Rh4Cu6NiRu (P-1)

Rh4Cu6NiRu was modelled from Rh2Co3Ni (C2/m; itself made from Co by substitution) by replacing 50% of the Ni by Ru in an ordered pattern, then replacing Co by Cu.

How was it computed?
We optimised the atoms and lattice with plane-wave PBEsol, keeping the symmetry. We then ran the hybrid HSE06 and the hybrid HSE12s on the result. For comparison we relaxed it with the machine-learned potential PET-OMat-S.

Computing times, on virtual CPUs of a shared AMD EPYC server
Method | k-points | One run
PBEsol | 8×7×5 | 3.1 min on 1 CPU
r2SCAN | 8×7×5 | 84 s on 2 CPUs
HSE06 | 8×7×5 | 2.2 min on 12 CPUs
HSE12s | 8×7×5 | 2.6 min on 12 CPUs
PET-OMat-S | n/a | 1 s on 1 CPU
One run is the wall time to compute the 12-atom cell from scratch, at fixed geometry with those k-points, plus any analysis of its bands, orbitals and charges, which differs between methods.

The properties listed below are for a state with no moment on Ni. HSE06 tends to make a metal's bands too wide and its moments too large, so a GGA is often nearer to measurement. HSE12s tends to make a metal's bands too wide and its moments too large, so a GGA is often nearer to measurement. HSE12s is a refit of the screened hybrid HSE06, with more exact exchange of half the range. The density of states is a broadened average over interpolated bands, and can be 20% or more from the value at the Fermi level itself.

Where are the atoms?
The crystal is triclinic, P-1 (No. 2), with a = 4.499 Å, b = 5.245 Å, c = 6.802 Å, α = 101.0°, β = 97.4°, γ = 107.2°. Its sites are Cu 2i (0.495, 0.661, 0.161), 2i (0.491, 0.164, 0.158), 2i (0.000, 0.250, 0.000); Ru 1f (1/2, 0, 1/2); Ni 1h (1/2, 1/2, 1/2); Rh 2i (0.999, 0.085, 0.333), 2i (0.003, 0.581, 0.332).

What does the calculation predict?
Property | Method and value
Formation energy (eV/atom) | PBEsol gives 0.085, PET-OMat-S gives 0.078
Volume per atom (Å³) | PBEsol gives 12.30, PET-OMat-S gives 12.81
Bulk modulus (GPa) | PET-OMat-S gives 182
Density of states within 0.4 eV of E_F (states/eV per atom) | PBEsol gives 1.05, HSE06 gives 0.63, HSE12s gives 0.59

It has no band gap in PBEsol. It has none in HSE06 or HSE12s either.

What is known of its stability?
At 0 K, PET-OMat-S finds no imaginary vibration at the zone centre. In PBEsol it is unstable against its elements.